Relaxed structures: W2IrRh

In W2IrRh, every Rh atom was replaced by Ni or Ru. Each began in the structure of W2IrRh, and the atoms and the lattice relaxed within its symmetry.

W2IrRh (P4/mmm), relaxed in LDA (ABINIT):
{"group": "P4/mmm", "cell": {"a": 2.719, "c": 7.738}, "sites": [["Ir", "1d", 0.5, 0.5, 0.5], ["Rh", "1c", 0.5, 0.5, 0], ["W", "2g", 0, 0, 0.2492]]}

W2IrRh (P4/mmm), relaxed in MS-PBEl (VASP):
{"group": "P4/mmm", "cell": {"a": 2.74, "c": 7.799}, "sites": [["Ir", "1d", 0.5, 0.5, 0.5], ["Rh", "1c", 0.5, 0.5, 0], ["W", "2g", 0, 0, 0.25]]}

W2IrRh (P4/mmm), relaxed in revTPSS (VASP):
{"group": "P4/mmm", "cell": {"a": 2.73, "c": 7.779}, "sites": [["Ir", "1d", 0.5, 0.5, 0.5], ["Rh", "1c", 0.5, 0.5, 0], ["W", "2g", 0, 0, 0.2494]]}

W2IrRh (P4/mmm), relaxed in optB88-vdW (SIESTA):
{"group": "P4/mmm", "cell": {"a": 2.769, "c": 7.883}, "sites": [["Ir", "1d", 0.5, 0.5, 0.5], ["Rh", "1c", 0.5, 0.5, 0], ["W", "2g", 0, 0, 0.2496]]}

W2IrNi (P4/mmm), relaxed in r2SCAN (VASP):
{"group": "P4/mmm", "cell": {"a": 2.723, "c": 7.608}, "sites": [["Ir", "1d", 0.5, 0.5, 0.5], ["Ni", "1c", 0.5, 0.5, 0], ["W", "2g", 0, 0, 0.2394]]}

W2IrNi (P4/mmm), relaxed in PBEsol (VASP):
{"group": "P4/mmm", "cell": {"a": 2.708, "c": 7.585}, "sites": [["Ir", "1d", 0.5, 0.5, 0.5], ["Ni", "1c", 0.5, 0.5, 0], ["W", "2g", 0, 0, 0.2393]]}

W2IrNi (P4/mmm), relaxed in LDA (ABINIT):
{"group": "P4/mmm", "cell": {"a": 2.686, "c": 7.529}, "sites": [["Ir", "1d", 0.5, 0.5, 0.5], ["Ni", "1c", 0.5, 0.5, 0], ["W", "2g", 0, 0, 0.2386]]}

W2IrNi (P4/mmm), relaxed in MS-PBEl (VASP):
{"group": "P4/mmm", "cell": {"a": 2.707, "c": 7.595}, "sites": [["Ir", "1d", 0.5, 0.5, 0.5], ["Ni", "1c", 0.5, 0.5, 0], ["W", "2g", 0, 0, 0.24]]}

W2IrNi (P4/mmm), relaxed in revTPSS (VASP):
{"group": "P4/mmm", "cell": {"a": 2.697, "c": 7.574}, "sites": [["Ir", "1d", 0.5, 0.5, 0.5], ["Ni", "1c", 0.5, 0.5, 0], ["W", "2g", 0, 0, 0.2392]]}

W2IrRu (P4/mmm), relaxed in PBEsol (VASP):
{"group": "P4/mmm", "cell": {"a": 2.761, "c": 7.696}, "sites": [["Ir", "1d", 0.5, 0.5, 0.5], ["Ru", "1c", 0.5, 0.5, 0], ["W", "2g", 0, 0, 0.2466]]}

W2IrRu (P4/mmm), relaxed in LDA (ABINIT):
{"group": "P4/mmm", "cell": {"a": 2.741, "c": 7.645}, "sites": [["Ir", "1d", 0.5, 0.5, 0.5], ["Ru", "1c", 0.5, 0.5, 0], ["W", "2g", 0, 0, 0.2467]]}

W2IrRu (P4/mmm), relaxed in MS-PBEl (VASP):
{"group": "P4/mmm", "cell": {"a": 2.762, "c": 7.704}, "sites": [["Ir", "1d", 0.5, 0.5, 0.5], ["Ru", "1c", 0.5, 0.5, 0], ["W", "2g", 0, 0, 0.2472]]}

W2IrRu (P4/mmm), relaxed in revTPSS (VASP):
{"group": "P4/mmm", "cell": {"a": 2.753, "c": 7.675}, "sites": [["Ir", "1d", 0.5, 0.5, 0.5], ["Ru", "1c", 0.5, 0.5, 0], ["W", "2g", 0, 0, 0.2465]]}

W2IrRu (P4/mmm), relaxed in optB88-vdW (SIESTA):
{"group": "P4/mmm", "cell": {"a": 2.793, "c": 7.768}, "sites": [["Ir", "1d", 0.5, 0.5, 0.5], ["Ru", "1c", 0.5, 0.5, 0], ["W", "2g", 0, 0, 0.2465]]}

W2IrNi (P4/mmm), held on the lattice of W2IrRh, relaxed in r2SCAN (VASP):
{"group": "P4/mmm", "cell": {"a": 2.753, "c": 7.831}, "sites": [["Ir", "1d", 0.5, 0.5, 0.5], ["Ni", "1c", 0.5, 0.5, 0], ["W", "2g", 0, 0, 0.2422]]}

W2IrNi (P4/mmm), held on the lattice of W2IrRh, relaxed in PBEsol (VASP):
{"group": "P4/mmm", "cell": {"a": 2.74, "c": 7.789}, "sites": [["Ir", "1d", 0.5, 0.5, 0.5], ["Ni", "1c", 0.5, 0.5, 0], ["W", "2g", 0, 0, 0.2419]]}

W2IrNi (P4/mmm), held on the lattice of W2IrRh, relaxed in LDA (ABINIT):
{"group": "P4/mmm", "cell": {"a": 2.719, "c": 7.738}, "sites": [["Ir", "1d", 0.5, 0.5, 0.5], ["Ni", "1c", 0.5, 0.5, 0], ["W", "2g", 0, 0, 0.2411]]}

W2IrNi (P4/mmm), held on the lattice of W2IrRh, relaxed in MS-PBEl (VASP):
{"group": "P4/mmm", "cell": {"a": 2.74, "c": 7.799}, "sites": [["Ir", "1d", 0.5, 0.5, 0.5], ["Ni", "1c", 0.5, 0.5, 0], ["W", "2g", 0, 0, 0.2428]]}

W2IrNi (P4/mmm), held on the lattice of W2IrRh, relaxed in revTPSS (VASP):
{"group": "P4/mmm", "cell": {"a": 2.73, "c": 7.779}, "sites": [["Ir", "1d", 0.5, 0.5, 0.5], ["Ni", "1c", 0.5, 0.5, 0], ["W", "2g", 0, 0, 0.2418]]}
